Crystal record: Na2PbF6 (P321)

Na2PbF6 was modelled from Na2GeF6 (P321) by replacing Ge by Pb.

PBEsol: plane-wave DFT (VASP), gave the structure
HSE06@PBE: hybrid DFT (GPAW), at the PBEsol geometry
SevenNet-l3i5: machine-learned potential, relaxed for itself
r2SCAN: meta-GGA DFT (GPAW), at the PBEsol geometry

Computing times, on virtual CPUs of a shared server
Method | k-points | One run
PBEsol (VASP) | 3×3×4 | not given
r2SCAN (GPAW) | 3×3×4 | 34 min on 8 CPUs
HSE06@PBE (GPAW) | 2×2×2 | 4.4 min on 6 CPUs
SevenNet-l3i5 | n/a | 1.9 s on 1 CPU
One run is the wall time to compute the 27-atom cell from scratch, at fixed geometry with those k-points, plus any analysis of its bands, orbitals and charges, which differs between methods.

Spin-orbit coupling is left out of the properties listed below, though the crystal holds Pb.

data_Na2PbF6
_symmetry_space_group_name_H-M 'P321'
_symmetry_Int_Tables_number 150
_cell_length_a 9.624
_cell_length_b 9.624
_cell_length_c 5.205
_cell_angle_alpha 90
_cell_angle_beta 90
_cell_angle_gamma 120
loop_
_atom_site_label
_atom_site_fract_x
_atom_site_fract_y
_atom_site_fract_z
F1 0.207 0.0879 0.2768
F2 0.5858 0.1267 0.2235
F3 0.2209 0.4585 0.2226
Na1 0 0.3698 0.5
Na2 0 0.7057 0
Pb1 0.6667 0.3333 0.0003
Pb2 0 0 0.5

Na has 6 F at 2.25 to 2.42 Å; Pb has 6 F at 2.08 to 2.09 Å.

At 0 K, SevenNet-l3i5 finds no imaginary vibration in a supercell of 54 atoms.

Property | Method and value
Band gap (eV) | PBEsol gives 3.56, HSE06@PBE gives 5.73, r2SCAN gives 4.30
Formation energy (eV/atom) | PBEsol gives −2.370, SevenNet-l3i5 gives −2.423
Volume per atom (Å³) | PBEsol gives 15.46, SevenNet-l3i5 gives 16.25
Bulk modulus (GPa) | SevenNet-l3i5 gives 26
Harmonic-mean electron mass (m_e) | PBEsol gives 0.985

In PBEsol the gap is nearly direct; the valence edge is mainly F p; the conduction edge is mainly F p and Pb s.